Computed properties of Sn2CdSe3 (P4/nmm)

This crystal was built from Sn2ZnO3 (P4/nmm; itself made from SnO by substitution) by replacing Zn by Mg, then replacing O by Se, then replacing Mg by Cd.

rev-vdW-DF2: plane-wave DFT (VASP), gave the structure
r2SCAN+rVV10: meta-GGA DFT (VASP), at the rev-vdW-DF2 geometry

Computing times, on virtual CPUs of a shared server
Method | k-points | One run
rev-vdW-DF2 (VASP) | 7×7×3 | 2.5 min on 8 CPUs
r2SCAN+rVV10 (VASP) | 7×7×3 | 8.6 min on 8 CPUs
One run is the wall time to compute the 12-atom cell from scratch, at fixed geometry with those k-points, plus any analysis of its bands, orbitals and charges, which differs between methods.

A machine-learned potential finds that this structure, once disturbed, distorts and gains at least 178 meV per atom. The density of states is a broadened average over interpolated bands, and can be 20% or more from the value at the Fermi level itself.

The crystal is tetragonal (P4/nmm). Its primitive cell in extended XYZ format, in Å:
12
Lattice="-5.1931 0 0 0 -5.1931 0 0 0 11.7537" pbc="T T T"
Se -2.597 -2.597 0
Se 0 0 0
Se -2.597 -2.597 3.838
Se 0 0 3.838
Se -2.597 -2.597 7.916
Se 0 0 7.916
Cd 0 -2.597 0.982
Cd -2.597 0 10.771
Sn -2.597 0 2.531
Sn 0 -2.597 5.133
Sn -2.597 0 6.621
Sn 0 -2.597 9.223

Formation energy (eV/atom): rev-vdW-DF2 gives −0.276
Volume per atom (Å³): rev-vdW-DF2 gives 26.42
Density of states within 0.4 eV of E_F (states/eV per atom): rev-vdW-DF2 gives 0.21, r2SCAN+rVV10 gives 0.14

It has no band gap in rev-vdW-DF2, and the states at the Fermi level are mainly Se p and Sn p.